Relaxed structures: W4Se5Te3

The amount of P in W4Se5Te3 was varied, by putting it in place of one Se atom (site 3 of 5) in cells of 36 and 12 atoms. In each cell the atoms and the lattice relaxed.

W4Se5Te3 (P3m1), relaxed in r2SCAN+D3(BJ) (VASP):
{"group": "P3m1", "cell": {"a": 3.384, "c": 26.95}, "sites": [["Se", "1b", "1/3", "2/3", 0.3115], ["Se", "1b", "1/3", "2/3", 0.9408], ["Se", "1c", "2/3", "1/3", 0.0583], ["Se", "1c", "2/3", "1/3", 0.5655], ["Se", "1c", "2/3", "1/3", 0.6869], ["Te", "1b", "1/3", "2/3", 0.4411], ["Te", "1b", "1/3", "2/3", 0.8112], ["Te", "1c", "2/3", "1/3", 0.1879], ["W", "1b", "1/3", "2/3", 0.1184], ["W", "1b", "1/3", "2/3", 0.6262], ["W", "1c", "2/3", "1/3", 0.3717], ["W", "1c", "2/3", "1/3", 0.8805]]}

W4Se5Te3 (P3m1), relaxed in rev-vdW-DF2 (VASP):
{"group": "P3m1", "cell": {"a": 3.388, "c": 26.961}, "sites": [["Se", "1b", "1/3", "2/3", 0.3109], ["Se", "1b", "1/3", "2/3", 0.9412], ["Se", "1c", "2/3", "1/3", 0.0577], ["Se", "1c", "2/3", "1/3", 0.5647], ["Se", "1c", "2/3", "1/3", 0.6876], ["Te", "1b", "1/3", "2/3", 0.4421], ["Te", "1b", "1/3", "2/3", 0.81], ["Te", "1c", "2/3", "1/3", 0.1889], ["W", "1b", "1/3", "2/3", 0.1187], ["W", "1b", "1/3", "2/3", 0.6261], ["W", "1c", "2/3", "1/3", 0.3719], ["W", "1c", "2/3", "1/3", 0.8802]]}

P substituting for Se (site 3 of 5) in W4Se5Te3 (P3m1), 6.67% P, spin-polarized, relaxed in r2SCAN+D3(BJ) (VASP):
{"group": "P31m", "cell": {"a": 5.866, "c": 26.763}, "sites": [["P", "1a", 0, 0, 0.0631], ["Se", "1a", 0, 0, 0.6895], ["Se", "2b", "1/3", "2/3", 0.0569], ["Se", "2b", "1/3", "2/3", 0.6895], ["Se", "3c", 0, 0.6666, 0.3117], ["Se", "3c", 0, 0.6667, 0.4339], ["Se", "3c", 0, 0.6678, 0.9443], ["Te", "1a", 0, 0, 0.1878], ["Te", "1a", 0, 0, 0.559], ["Te", "2b", "1/3", "2/3", 0.1865], ["Te", "2b", "1/3", "2/3", 0.559], ["Te", "3c", 0, 0.6664, 0.8139], ["W", "1a", 0, 0, 0.3728], ["W", "1a", 0, 0, 0.8837], ["W", "2b", "1/3", "2/3", 0.3729], ["W", "2b", "1/3", "2/3", 0.884], ["W", "3c", 0, 0.6667, 0.6289], ["W", "3c", 0, 0.6723, 0.1163]]}

P substituting for Se (site 3 of 5) in W4Se5Te3 (P3m1), 6.67% P, spin-polarized, relaxed in rev-vdW-DF2 (VASP):
{"group": "P31m", "cell": {"a": 5.871, "c": 26.761}, "sites": [["P", "1a", 0, 0, 0.9377], ["Se", "1a", 0, 0, 0.3098], ["Se", "2b", "1/3", "2/3", 0.3098], ["Se", "2b", "1/3", "2/3", 0.9437], ["Se", "3c", 0, 0.3321, 0.055], ["Se", "3c", 0, 0.3333, 0.5653], ["Se", "3c", 0, 0.3334, 0.6891], ["Te", "1a", 0, 0, 0.4419], ["Te", "1a", 0, 0, 0.8113], ["Te", "2b", "1/3", "2/3", 0.4419], ["Te", "2b", "1/3", "2/3", 0.8124], ["Te", "3c", 0, 0.3337, 0.1871], ["W", "1a", 0, 0, 0.1164], ["W", "1a", 0, 0, 0.6272], ["W", "2b", "1/3", "2/3", 0.1162], ["W", "2b", "1/3", "2/3", 0.6271], ["W", "3c", 0, 0.3284, 0.8835], ["W", "3c", 0, 0.3333, 0.3712]]}

P substituting for Se (site 3 of 5) in W4Se5Te3 (P3m1), 20% P, relaxed in r2SCAN+D3(BJ) (VASP):
12
Lattice="3.3841 0 0 -1.692 2.9307 0 0 0 26.6216" pbc="T T T"
Se 1.692 0.977 1.419
W 0 1.954 3.041
Te 1.692 0.977 4.914
Se 0 1.954 8.247
W 1.692 0.977 9.869
Te 0 1.954 11.741
Se 1.692 0.977 15.091
W 0 1.954 16.726
Se 1.692 0.977 18.364
Te 0 1.954 21.686
W 1.692 0.977 23.625
P 0 1.954 25.006

P substituting for Se (site 3 of 5) in W4Se5Te3 (P3m1), 20% P, relaxed in rev-vdW-DF2 (VASP):
12
Lattice="3.3864 0 0 -1.6932 2.9327 0 0 0 26.6078" pbc="T T T"
Se 1.693 0.978 1.394
W 0 1.955 3.038
Te 1.693 0.978 4.934
Se 0 1.955 8.221
W 1.693 0.978 9.866
Te 0 1.955 11.76
Se 1.693 0.978 15.062
W 0 1.955 16.718
Se 1.693 0.978 18.377
Te 0 1.955 21.649
W 1.693 0.978 23.61
P 0 1.955 25.018
